Relaxed structures: BeCd3S2Te2

Films of BeCd3S2Te2 with (11-20) faces were cut to different thicknesses. Each has the bulk's composition, and bare surfaces. Indices refer to the conventional cell of the ordered crystal (R3m). The in-plane lattice was held at the bulk's, and all atoms relaxed.

BeCd3S2Te2 (R3m), relaxed in HSE06:
{"group": "R3m", "cell": {"a": 4.228, "c": 41.778}, "sites": [["Be", "3a", 0, 0, 0.2549], ["Cd", "3a", 0, 0, 0.5022], ["Cd", "3a", 0, 0, 0.7552], ["Cd", "3a", 0, 0, 0.9907], ["S", "3a", 0, 0, 0.3043], ["S", "3a", 0, 0, 0.8153], ["Te", "3a", 0, 0, 0.0579], ["Te", "3a", 0, 0, 0.5697]]}

The (11-20) surface of BeCd3S2Te2 (R3m), 4.2 Å film, relaxed in HSE06:
16
Lattice="14.1383 -0.0009 0 -1.264 7.2136 0 0 0 15.0935" pbc="T T F"
Te 11.14 3.374 5.941
S 7.187 5.317 6.44
S 1.023 1.423 6.468
Te 3.005 6.937 6.53
Cd -0.48 3.304 7.083
Be 2.878 1.568 7.19
Cd 9.546 5.278 7.205
Cd 5.646 7.061 7.319
Cd 6.278 3.455 7.775
Cd 10.178 1.671 7.888
Be 2.246 5.175 7.903
Cd -1.112 6.91 8.01
Te 3.637 3.33 8.563
S 0.391 5.03 8.625
S 7.819 1.71 8.654
Te 10.508 6.981 9.153

The (11-20) surface of BeCd3S2Te2 (R3m), 4.2 Å film, relaxed in PBEsol:
16
Lattice="14.0057 0 0 -1.2517 7.1434 0 0 0 15.0935" pbc="T T F"
Te 11.035 3.353 5.943
S 7.12 5.256 6.42
S 1.008 1.415 6.451
Te 2.986 6.866 6.504
Cd -0.485 3.272 7.111
Be 2.855 1.552 7.2
Cd 9.452 5.228 7.226
Cd 5.601 6.988 7.323
Cd 6.227 3.417 7.771
Cd 10.078 1.657 7.867
Be 2.23 5.123 7.894
Cd -1.111 6.844 7.983
Te 3.612 3.294 8.589
S 0.382 4.987 8.643
S 7.746 1.684 8.673
Te 10.409 6.925 9.15

The (11-20) surface of BeCd3S2Te2 (R3m), 4.2 Å film, relaxed in r2SCAN:
16
Lattice="14.1392 -0.0014 0 -1.2644 7.2156 0 0 0 15.0935" pbc="T T F"
Te 11.141 3.382 5.931
S 7.195 5.331 6.436
S 1.019 1.423 6.463
Te 3.012 6.935 6.524
Cd -0.493 3.294 7.101
Be 2.876 1.565 7.189
Cd 9.548 5.27 7.227
Cd 5.648 7.069 7.331
Cd 6.28 3.461 7.762
Cd 10.18 1.662 7.866
Be 2.244 5.173 7.904
Cd -1.125 6.902 7.993
Te 3.644 3.327 8.57
S 0.387 5.031 8.63
S 7.827 1.723 8.657
Te 10.509 6.989 9.163

The (11-20) surface of BeCd3S2Te2 (R3m), 6.3 Å film, relaxed in HSE06:
24
Lattice="14.1383 -0.0009 0 -1.264 7.2136 0 0 0 17.187" pbc="T T F"
Te 11.077 3.082 6.02
S 7.002 5.04 6.426
S 1.04 1.45 6.466
Te 2.904 6.809 6.514
Cd 9.438 5.192 6.683
Cd -0.444 3.421 6.831
Cd 5.62 7.037 6.932
Be 2.929 1.587 7.052
Cd 0.442 0.154 8.594
S 7.788 1.538 8.594
Cd 10.324 2.079 8.594
Te 3.667 3.303 8.594
Cd 6.487 3.765 8.594
S 0.341 5.077 8.594
Be 2.388 5.528 8.594
Te 10.533 6.891 8.594
Be 2.929 1.587 10.135
Cd 5.62 7.037 10.255
Cd -0.444 3.421 10.356
Cd 9.438 5.192 10.504
S 1.04 1.45 10.721
Te 2.904 6.809 10.674
S 7.002 5.04 10.761
Te 11.077 3.082 11.167

The (11-20) surface of BeCd3S2Te2 (R3m), 6.3 Å film, relaxed in PBEsol:
24
Lattice="14.0057 0 0 -1.2517 7.1434 0 0 0 17.187" pbc="T T F"
Te 10.963 3.045 6.03
S 6.934 4.979 6.424
S 1.023 1.428 6.46
Te 2.878 6.73 6.511
Cd 9.348 5.132 6.748
Cd -0.46 3.371 6.885
Cd 5.567 6.955 6.986
Be 2.905 1.57 7.077
Cd 0.455 0.177 8.594
S 7.724 1.542 8.594
Cd 10.229 2.096 8.594
Te 3.646 3.288 8.594
Cd 6.439 3.75 8.594
S 0.336 5.041 8.594
Be 2.381 5.48 8.594
Te 10.446 6.857 8.594
Be 2.905 1.57 10.111
Cd 5.567 6.955 10.201
Cd -0.46 3.371 10.302
Cd 9.348 5.132 10.439
S 1.023 1.428 10.727
Te 2.878 6.73 10.676
S 6.934 4.979 10.763
Te 10.963 3.045 11.157

The (11-20) surface of BeCd3S2Te2 (R3m), 6.3 Å film, relaxed in r2SCAN:
24
Lattice="14.1392 -0.0014 0 -1.2644 7.2156 0 0 0 17.187" pbc="T T F"
Te 11.075 3.081 6.011
S 6.999 5.038 6.422
S 1.035 1.451 6.461
Te 2.912 6.807 6.498
Cd 9.433 5.18 6.708
Cd -0.456 3.416 6.853
Be 2.929 1.585 7.04
Cd 5.622 7.035 6.957
Cd 0.439 0.163 8.594
S 7.802 1.551 8.594
Cd 10.334 2.101 8.594
Te 3.675 3.298 8.594
Cd 6.49 3.772 8.594
S 0.339 5.089 8.594
Be 2.391 5.532 8.594
Te 10.534 6.902 8.594
Be 2.929 1.585 10.147
Cd 5.622 7.035 10.23
Cd -0.456 3.416 10.334
Cd 9.433 5.18 10.479
S 1.035 1.451 10.726
Te 2.912 6.807 10.689
S 6.999 5.038 10.766
Te 11.075 3.081 11.176

The (11-20) surface of BeCd3S2Te2 (R3m), 8.4 Å film, relaxed in HSE06:
32
Lattice="14.1383 -0.0009 0 -1.264 7.2136 0 0 0 19.2806" pbc="T T F"
Te 11.123 3.145 5.825
S 6.995 5.033 6.408
S 1.042 1.465 6.463
Te 2.887 6.786 6.552
Cd 9.435 5.13 6.737
Cd -0.48 3.397 6.926
Be 2.913 1.562 7.121
Cd 5.58 6.963 7.089
Cd 10.238 1.959 8.219
Cd 0.385 0.08 8.458
Cd 6.452 3.699 8.472
Be 2.375 5.465 8.563
Te 10.481 6.846 8.636
S 7.757 1.493 8.65
Te 3.638 3.241 8.673
S 0.336 5.044 8.656
S 0.968 1.438 10.625
Te 11.113 3.239 10.645
S 7.125 5.1 10.63
Te 3.006 6.848 10.608
Be 3.007 1.858 10.717
Cd 7.084 0.092 10.808
Cd -0.247 3.686 10.823
Cd 9.606 5.566 11.061
Cd 6.212 3.357 12.192
Be 2.281 5.169 12.159
Cd -1.112 7.004 12.354
Cd 10.067 1.523 12.543
Te 3.519 3.179 12.728
S 0.41 5.072 12.818
S 7.627 1.426 12.873
Te 10.491 6.752 13.456

The (11-20) surface of BeCd3S2Te2 (R3m), 8.4 Å film, relaxed in PBEsol:
32
Lattice="14.0057 0 0 -1.2517 7.1434 0 0 0 19.2806" pbc="T T F"
Te 11.019 3.123 5.835
S 6.927 4.971 6.423
S 1.02 1.441 6.471
Te 2.867 6.707 6.555
Cd 9.343 5.058 6.825
Cd -0.496 3.346 6.989
Be 2.887 1.539 7.151
Cd 5.529 6.876 7.157
Cd 10.144 1.963 8.21
Cd 0.38 0.09 8.472
Cd 6.398 3.674 8.492
Be 2.367 5.417 8.572
S 7.693 1.49 8.669
Te 3.612 3.219 8.688
S 0.33 5.004 8.67
Te 10.38 6.8 8.67
S 0.956 1.432 10.611
Te 11.005 3.228 10.611
S 7.067 5.062 10.612
Te 2.986 6.791 10.593
Be 2.992 1.845 10.709
Cd 7.023 0.103 10.788
Cd -0.246 3.662 10.809
Cd 9.518 5.535 11.07
Cd 6.155 3.304 12.123
Be 2.261 5.111 12.13
Cd -1.121 6.918 12.291
Cd 9.969 1.486 12.456
Te 3.493 3.136 12.725
S 0.394 5.013 12.809
S 7.553 1.399 12.857
Te 10.393 6.695 13.445

The (11-20) surface of BeCd3S2Te2 (R3m), 8.4 Å film, relaxed in r2SCAN:
32
Lattice="14.1392 -0.0014 0 -1.2644 7.2156 0 0 0 19.2806" pbc="T T F"
Te 11.123 3.151 5.812
S 6.997 5.033 6.406
S 1.035 1.465 6.459
Te 2.896 6.783 6.535
Cd 9.432 5.115 6.773
Cd -0.497 3.387 6.953
Be 2.913 1.558 7.109
Cd 5.58 6.955 7.121
Cd 10.24 1.973 8.207
Cd 0.381 0.081 8.457
Cd 6.455 3.705 8.475
Be 2.376 5.468 8.556
Te 10.48 6.859 8.645
S 7.765 1.502 8.66
Te 3.647 3.24 8.665
S 0.334 5.049 8.662
S 0.966 1.441 10.619
Te 11.112 3.251 10.636
S 7.133 5.11 10.621
Te 3.014 6.848 10.616
Be 3.008 1.86 10.724
Cd 7.087 0.097 10.805
Cd -0.251 3.689 10.824
Cd 9.608 5.581 11.073
Cd 6.213 3.347 12.159
Be 2.281 5.166 12.171
Cd -1.129 6.994 12.327
Cd 10.065 1.507 12.508
Te 3.528 3.175 12.745
S 0.402 5.073 12.821
S 7.629 1.425 12.875
Te 10.491 6.759 13.469

The (11-20) surface of BeCd3S2Te2 (R3m), 10.5 Å film, relaxed in HSE06:
40
Lattice="14.1383 -0.0009 0 -1.264 7.2136 0 0 0 21.3741" pbc="T T F"
Te 11.123 3.074 5.796
S 6.945 4.966 6.42
S 1.039 1.457 6.495
Cd 9.394 5.06 6.583
Te 2.874 6.776 6.595
Cd -0.487 3.397 6.891
Be 2.907 1.559 7.148
Cd 5.575 6.936 7.054
Cd 10.25 1.947 8.245
Te 10.502 6.821 8.402
Cd 0.402 0.1 8.536
S 7.753 1.487 8.598
Cd 6.429 3.695 8.554
S 0.334 5.049 8.625
Be 2.379 5.466 8.624
Te 3.629 3.237 8.699
Cd 7.077 0.125 10.687
S 0.983 1.432 10.687
Be 3.024 1.831 10.687
Te 11.074 3.167 10.687
Cd -0.291 3.676 10.687
S 7.042 5.064 10.687
Cd 9.534 5.521 10.687
Te 2.981 6.798 10.687
Te 3.629 3.237 12.675
S 0.334 5.049 12.749
Be 2.379 5.466 12.75
Cd 0.402 0.1 12.838
S 7.753 1.487 12.776
Cd 6.429 3.695 12.82
Te 10.502 6.821 12.972
Cd 10.25 1.947 13.129
Be 2.907 1.559 14.226
Cd 5.575 6.936 14.32
Cd -0.487 3.397 14.483
Cd 9.394 5.06 14.791
Te 2.874 6.776 14.779
S 1.039 1.457 14.879
S 6.945 4.966 14.954
Te 11.123 3.074 15.578

The (11-20) surface of BeCd3S2Te2 (R3m), 10.5 Å film, relaxed in PBEsol:
40
Lattice="14.0057 0 0 -1.2517 7.1434 0 0 0 21.3741" pbc="T T F"
Te 11.018 3.038 5.827
S 6.871 4.904 6.444
S 1.017 1.43 6.511
Te 2.852 6.695 6.609
Cd 9.3 4.984 6.673
Cd -0.503 3.344 6.969
Cd 5.524 6.852 7.136
Be 2.879 1.535 7.185
Cd 10.154 1.949 8.26
Te 10.407 6.772 8.428
Cd 0.403 0.111 8.56
S 7.686 1.487 8.627
Cd 6.374 3.672 8.579
S 0.329 5.009 8.649
Be 2.371 5.416 8.642
Te 3.603 3.215 8.716
Cd 7.014 0.131 10.687
S 0.972 1.426 10.687
Be 3.01 1.82 10.687
Te 10.963 3.139 10.687
Cd -0.299 3.644 10.687
S 6.978 5.022 10.687
Cd 9.448 5.481 10.687
Te 2.961 6.739 10.687
S 7.686 1.487 12.747
Te 3.603 3.215 12.658
S 0.329 5.009 12.725
Be 2.371 5.416 12.732
Cd 0.403 0.111 12.814
Cd 6.374 3.672 12.795
Te 10.407 6.772 12.946
Cd 10.154 1.949 13.114
Be 2.879 1.535 14.189
Cd 5.524 6.852 14.238
Cd -0.503 3.344 14.405
Cd 9.3 4.984 14.701
Te 2.852 6.695 14.765
S 1.017 1.43 14.863
S 6.871 4.904 14.93
Te 11.018 3.038 15.548

The (11-20) surface of BeCd3S2Te2 (R3m), 10.5 Å film, relaxed in r2SCAN:
40
Lattice="14.1392 -0.0014 0 -1.2644 7.2156 0 0 0 21.3741" pbc="T T F"
Te 11.123 3.071 5.785
S 6.942 4.962 6.422
S 1.03 1.456 6.494
Cd 9.388 5.037 6.613
Te 2.883 6.775 6.573
Cd -0.505 3.389 6.919
Be 2.906 1.555 7.134
Cd 5.575 6.929 7.087
Cd 10.256 1.958 8.238
Te 10.502 6.826 8.401
Cd 0.398 0.104 8.541
S 7.763 1.496 8.605
Cd 6.433 3.7 8.562
S 0.332 5.056 8.629
Be 2.381 5.471 8.614
Te 3.636 3.237 8.688
Cd 7.081 0.132 10.687
S 0.982 1.436 10.687
Be 3.026 1.836 10.687
Te 11.073 3.17 10.687
Cd -0.295 3.678 10.687
S 7.044 5.072 10.687
Cd 9.536 5.529 10.687
Te 2.991 6.803 10.687
Te 3.636 3.237 12.686
S 0.332 5.056 12.745
Cd 0.398 0.104 12.833
S 7.763 1.496 12.769
Cd 6.433 3.7 12.812
Be 2.381 5.471 12.76
Te 10.502 6.826 12.973
Cd 10.256 1.958 13.136
Be 2.906 1.555 14.24
Cd 5.575 6.929 14.287
Cd -0.505 3.389 14.455
Cd 9.388 5.037 14.761
Te 2.883 6.775 14.801
S 1.03 1.456 14.88
S 6.942 4.962 14.952
Te 11.123 3.071 15.589
